Hexagonal VSnH from first principles

The starting structure is that of V2H (C2/m), with 1/2 of the V replaced by Sn in one ordered arrangement.

How was it computed?
PBEsol: plane-wave DFT (VASP), gave the structure
MACE-MPA-0: machine-learned potential, relaxed for itself

Computing times, on virtual CPUs of a shared server
Method | k-points | One run
PBEsol (VASP) | 14×14×10 | 51 s on 1 CPU
MACE-MPA-0 | n/a | under 1 s on 1 CPU
One run is the wall time to compute the 3-atom cell from scratch, at fixed geometry with those k-points, plus any analysis of its bands, orbitals and charges, which differs between methods.

The density of states is a broadened average over interpolated bands, and can be 20% or more from the value at the Fermi level itself. The Fermi velocity is from interpolated bands, which at times puts it 10 to 20% too low.

Where are the atoms?
The crystal is hexagonal, P-6m2 (No. 187), with a = 3.241 Å, c = 4.070 Å. Its sites are H 1a (0, 0, 0); V 1c (1/3, 2/3, 0); Sn 1f (2/3, 1/3, 1/2).

What does the calculation predict?
Formation energy (eV/atom): PBEsol gives −0.065, MACE-MPA-0 gives −0.054
Volume per atom (Å³): PBEsol gives 12.34, MACE-MPA-0 gives 12.96
Bulk modulus (GPa): PBEsol gives 135, MACE-MPA-0 gives 108
Density of states at E_F (states/eV per atom): PBEsol gives 0.78
Shear modulus (GPa): PBEsol gives 71, MACE-MPA-0 gives 54
Debye temperature from elasticity (K): PBEsol gives 436, MACE-MPA-0 gives 383
Highest phonon at Γ (cm⁻¹): PBEsol gives 1173, MACE-MPA-0 gives 1226
Mean Fermi velocity (10⁵ m/s): PBEsol gives 2.6

It has no band gap in PBEsol, and the states at the Fermi level are mainly V d.

What is known of its stability?
At 0 K, PBEsol finds no imaginary vibration at the zone centre.